Monoclinic Y3Zn4Al2 from first principles

The starting structure is a calculated one from the Alexandria database (agm003338401).

We optimised the atoms and lattice with plane-wave r2SCAN in our DFT code, keeping the symmetry. For comparison we relaxed it with the hybrid HSE06 (our DFT code), PBEsol (our DFT code) and the machine-learned potential PET-OMat-S.

Computing times, on virtual CPUs of a shared AMD EPYC server
Method | k-points | One run
r2SCAN (our DFT code) | 8×8×4 | 82 s on 1 CPU
r2SCAN (GPAW) | 8×8×4 | not given
PBEsol (our DFT code) | 8×8×4 | 55 s on 1 CPU
MS0 (VASP) | 8×8×4 | not given
r2SCAN+SOC (our DFT code) | 8×8×4 | 77 s on 2 CPUs
HISS (our DFT code) | 8×8×4 | 74 s on 6 CPUs
HSE06 (our DFT code) | 8×8×4 | 73 s on 6 CPUs
PET-OMat-S | n/a | under 1 s on 1 CPU
One run is the wall time to compute the 9-atom cell from scratch, at fixed geometry with those k-points, plus any analysis of its bands, orbitals and charges, which differs between methods.

HSE06 tends to make a metal's bands too wide and its moments too large, so a GGA is often nearer to measurement. The density of states is a broadened average over interpolated bands, and can be 20% or more from the value at the Fermi level itself.

The crystal is monoclinic (C2/m). Its primitive cell in extended XYZ format, in Å:
9
Lattice="5.266 -2.2181 0.0435 5.266 2.2181 0.0435 -3.2429 0 7.8336" pbc="T T T"
Al 1.677 0 5.625
Al 5.612 0 2.295
Zn -0.554 0 3.199
Zn 7.843 0 4.722
Zn -0.1 0 7.48
Zn 7.389 0 0.441
Y 0 0 0
Y 2.509 0 2.578
Y 4.78 0 5.342

Property | r2SCAN | HSE06 | PBEsol | PET-OMat-S
Formation energy (eV/atom) | −0.504 | −0.493 | −0.456 | −0.462
Volume per atom (Å³) | 20.40 | 20.76 | 19.80 | 20.68
Bulk modulus (GPa) | n/a | n/a | n/a | 70
Density of states at E_F (states/eV per atom) | 0.58 | 0.51 | 0.65 | n/a
Highest phonon at Γ (cm⁻¹) | n/a | n/a | 305 | 290

It has no band gap in r2SCAN. It has none in HISS or HSE06 either.

At 0 K, PBEsol finds no imaginary vibration at the zone centre, though PET-OMat-S finds it unstable, with imaginary vibration in a supercell of 72 atoms (down to 33i cm⁻¹).